Relaxed structures: RePtS2Te2

Biaxial strain was applied to RePtS2Te2 in the (100) plane. Positive strain is tensile. Indices refer to the conventional cell of the ordered crystal (Imm2). The atoms and the rest of the lattice relaxed, so that the only stress is the imposed one.

RePtS2Te2 (Imm2), -2% biaxial strain in the (100) plane, relaxed in PBEsol (VASP):
{"group": "Imm2", "cell": {"a": 6.956, "b": 7.444, "c": 10.357}, "sites": [["Pt", "4d", 0, 0.2416, 0.1168], ["Re", "4c", 0.1887, 0, 0.8881], ["S", "4c", 0.2373, 0, 0.1106], ["S", "4d", 0, 0.2569, 0.8813], ["Te", "4c", 0.2413, 0, 0.6291], ["Te", "4d", 0, 0.2645, 0.374]]}

RePtS2Te2 (Imm2), -1% biaxial strain in the (100) plane, relaxed in PBEsol (VASP):
{"group": "Imm2", "cell": {"a": 6.928, "b": 7.52, "c": 10.462}, "sites": [["Pt", "4d", 0, 0.2421, 0.1173], ["Re", "4c", 0.1893, 0, 0.8878], ["S", "4c", 0.2347, 0, 0.1086], ["S", "4d", 0, 0.2545, 0.8835], ["Te", "4c", 0.2423, 0, 0.6304], ["Te", "4d", 0, 0.2657, 0.3723]]}

RePtS2Te2 (Imm2), +1% biaxial strain in the (100) plane, relaxed in PBEsol (VASP):
{"group": "Imm2", "cell": {"a": 6.874, "b": 7.671, "c": 10.674}, "sites": [["Pt", "4d", 0, 0.2427, 0.1181], ["Re", "4c", 0.1907, 0, 0.8875], ["S", "4c", 0.2303, 0, 0.1047], ["S", "4d", 0, 0.2496, 0.8875], ["Te", "4c", 0.2446, 0, 0.6331], ["Te", "4d", 0, 0.268, 0.369]]}

RePtS2Te2 (Imm2), +2% biaxial strain in the (100) plane, relaxed in PBEsol (VASP):
{"group": "Imm2", "cell": {"a": 6.845, "b": 7.747, "c": 10.779}, "sites": [["Pt", "4d", 0, 0.2429, 0.1184], ["Re", "4c", 0.1915, 0, 0.8875], ["S", "4c", 0.2285, 0, 0.1029], ["S", "4d", 0, 0.2472, 0.8893], ["Te", "4c", 0.2456, 0, 0.6345], ["Te", "4d", 0, 0.269, 0.3674]]}

RePtS2Te2 (Imm2), +2% biaxial strain in the (100) plane, other dimensions held, relaxed in PBEsol (VASP):
{"group": "Imm2", "cell": {"a": 6.901, "b": 7.747, "c": 10.779}, "sites": [["Pt", "4d", 0, 0.2433, 0.1186], ["Re", "4c", 0.1907, 0, 0.8872], ["S", "4c", 0.2264, 0, 0.1027], ["S", "4d", 0, 0.2467, 0.8894], ["Te", "4c", 0.2468, 0, 0.6345], ["Te", "4d", 0, 0.2704, 0.3677]]}
